NbNiCd (F-43m)

NbNiCd was derived from NbNiSn (F-43m) by replacing Sn by Cd.

We optimised the atoms and lattice with plane-wave r2SCAN in our DFT code, keeping the symmetry. For comparison we relaxed it with PBEsol (our DFT code).

Computing times, on virtual CPUs of a shared AMD EPYC server
Method | k-points | One run
r2SCAN (our DFT code) | 10×10×10 | 23 s on 1 CPU
PBEsol (our DFT code) | 10×10×10 | 18 s on 1 CPU
TPSS (VASP) | 10×10×10 | not given
TM (VASP) | 10×10×10 | not given
HSE06 (our DFT code) | 10×10×10 | 30 s on 6 CPUs
RPA@r2SCAN (VASP) | n/a | not given
One run is the wall time to compute the 3-atom cell from scratch, at fixed geometry with those k-points, plus any analysis of its bands, orbitals and charges, which differs between methods. The RPA's time for a cell covers about twenty starts of its program, on the primitive cell and several k-meshes, which count as one run.

The properties listed below are for a state with no moment on Ni. The plasma energy is the unscreened one, from the bands' slopes on the Fermi surface, which was sampled on a fine grid of its own, and not on the k-mesh. It is not the plasmon's energy, which is shifted by transitions between bands. Among metals that have been measured, Drude fits to optical data mostly come within 10% of such values for simple and noble metals. They are up to about 40% lower for transition metals and their compounds, and lower still for strongly correlated ones. The product ρλ of resistivity and mean free path follows from the Fermi surface alone, which was sampled on a fine grid of its own, and not on the k-mesh. It assumes one mean free path λ for all electrons, and gives neither ρ nor λ by itself. The smaller it is, the less resistivity a thin film's or wire's surfaces add. As a guide to real films it is rough: among metals that have been measured, fits to resistivity against thickness match it for some, and are larger for most, at times tenfold.

The crystal is cubic, F-43m (No. 216), with a = 5.951 Å. Its sites are Ni 4c (1/4, 1/4, 1/4); Nb 4a (0, 0, 0); Cd 4b (0, 0, 1/2).

Formation energy (eV/atom): r2SCAN gives 0.250, PBEsol gives 0.250
Volume per atom (Å³): r2SCAN gives 17.56, PBEsol gives 17.21
Drude plasma energy (mean over directions), in eV: r2SCAN gives 4.19, PBEsol gives 4.13
Resistivity times mean free path, ρλ (mean over directions), in 10⁻¹⁶ Ω m²: r2SCAN gives 8.9, PBEsol gives 8.7

It has no band gap in r2SCAN, and the states at the Fermi level are mainly Nb d. It has none in HSE06 either.

At 0 K, PBEsol finds almost no stiffness against one strain, though local-orbital PBEsol in the program CP2K finds no imaginary vibration at the zone centre. In r2SCAN it is unstable against its elements. The RPA's numerical error is about 5 meV per atom in a crystal with a clear gap and 15 in one without, or at times three times that, so it doesn't resolve smaller differences. Its formation energies count from magnetic elements whose own energies can be 0.1 to 0.2 eV per atom off. In RPA@r2SCAN (VASP), at the r2SCAN geometry, this crystal's formation energy from the elements is 0.274 eV/atom.